Relaxed structures: LuZr

Films of LuZr with (010) faces were cut to different thicknesses. Each has the bulk's composition, and bare surfaces. Indices refer to the conventional cell of the ordered crystal (Cm). On the hexagonal axes of the simpler crystal in which Zr and Lu aren't told apart, (010) is of the type {11-20}. The in-plane lattice was held at the bulk's, and all atoms relaxed.

LuZr (Cm), relaxed in PBEsol:
{"group": "Cm", "cell": {"a": 11.926, "b": 3.294, "c": 11.479, "beta": 119.19}, "sites": [["Lu", "2a", 0.1221, 0.5, 0.1425], ["Lu", "2a", 0.1295, 0.5, 0.6508], ["Lu", "2a", 0.3709, 0.5, 0.6081], ["Lu", "2a", 0.3796, 0, 0.3519], ["Zr", "2a", 0.122, 0, 0.3899], ["Zr", "2a", 0.1257, 0, 0.8986], ["Zr", "2a", 0.3739, 0.5, 0.0971], ["Zr", "2a", 0.3763, 0, 0.8611]]}

The (010) surface of LuZr (Cm), 4.9 Å film, relaxed in PBEsol:
24
Lattice="11.8523 0.0012 0 -5.4863 10.083 0 0 0 16.2946" pbc="T T F"
Lu -3.87 9.595 6.301
Lu 7.48 5.542 6.444
Lu -0.869 4.538 6.515
Lu 0.064 7.857 6.481
Zr 10.18 0.3 6.699
Zr 6.018 2.188 6.684
Zr 2.871 2.986 6.67
Zr 3.604 7.313 6.696
Lu 4.071 0.283 8.147
Zr 0.406 2.061 8.147
Lu 8.772 2.753 8.147
Lu 4.833 4.882 8.147
Zr 1.715 5.332 8.147
Zr -2.492 7.251 8.147
Zr 6.174 7.909 8.147
Lu 1.959 9.902 8.147
Zr 10.18 0.3 9.595
Zr 6.018 2.188 9.61
Zr 2.871 2.986 9.625
Zr 3.604 7.313 9.599
Lu -0.869 4.538 9.78
Lu 0.064 7.857 9.813
Lu 7.48 5.542 9.851
Lu -3.87 9.595 9.994

The (010) surface of LuZr (Cm), 6.6 Å film, relaxed in PBEsol:
32
Lattice="11.8523 0.0012 0 -5.4863 10.083 0 0 0 17.9418" pbc="T T F"
Lu -0.921 4.595 6.406
Lu 7.364 5.569 6.409
Lu -3.835 9.626 6.381
Lu 0.172 7.896 6.478
Zr 2.862 2.963 6.698
Zr 10.203 0.226 6.762
Zr 6.047 2.202 6.797
Zr 3.578 7.274 6.797
Zr 0.313 2.183 8.133
Lu 8.828 2.733 8.134
Zr -2.472 7.253 8.149
Lu 4.241 0.291 8.249
Lu 4.77 4.822 8.225
Zr 1.605 5.316 8.19
Zr 6.118 7.884 8.245
Lu 2.055 9.84 8.27
Zr 2.935 2.842 9.697
Lu -1.128 4.798 9.672
Lu 7.424 5.333 9.693
Lu -3.899 9.863 9.717
Zr 10.275 0.275 9.752
Zr 6.197 2.212 9.793
Zr 3.496 7.225 9.809
Lu 0.159 7.774 9.807
Zr 0.395 2.232 11.145
Zr -2.622 7.243 11.145
Zr 1.533 5.267 11.179
Zr 6.045 8.005 11.244
Lu 4.181 0.527 11.532
Lu 8.842 2.855 11.464
Lu 2.262 9.637 11.536
Lu 4.834 4.585 11.561

The (010) surface of LuZr (Cm), 8.2 Å film, relaxed in PBEsol:
40
Lattice="11.8523 0.0012 0 -5.4863 10.083 0 0 0 19.5891" pbc="T T F"
Lu 7.456 5.591 6.446
Lu -3.871 9.586 6.424
Lu -0.862 4.516 6.451
Lu 0.135 7.785 6.467
Zr 10.27 0.273 6.776
Zr 5.996 2.278 6.795
Zr 2.839 2.975 6.751
Zr 3.55 7.279 6.761
Lu 8.831 2.722 8.13
Lu 2.025 9.892 8.136
Lu 4.219 0.258 8.157
Zr 0.325 2.194 8.249
Lu 4.781 4.917 8.159
Zr -2.477 7.286 8.241
Zr 1.64 5.246 8.263
Zr 6.087 7.857 8.272
Zr 10.188 0.264 9.795
Zr 6.134 2.216 9.795
Zr 3.002 2.856 9.795
Lu -1.097 4.772 9.795
Lu 7.508 5.32 9.795
Zr 3.429 7.354 9.795
Lu 0.21 7.756 9.795
Lu -3.943 9.833 9.795
Zr 0.325 2.194 11.34
Zr 1.64 5.246 11.326
Zr -2.477 7.286 11.348
Zr 6.087 7.857 11.317
Lu 4.219 0.258 11.432
Lu 4.781 4.917 11.431
Lu 8.831 2.722 11.459
Lu 2.025 9.892 11.453
Zr 10.27 0.273 12.814
Zr 5.996 2.278 12.794
Zr 2.839 2.975 12.838
Zr 3.55 7.279 12.828
Lu -0.862 4.516 13.138
Lu 7.456 5.591 13.143
Lu 0.135 7.785 13.122
Lu -3.871 9.586 13.165
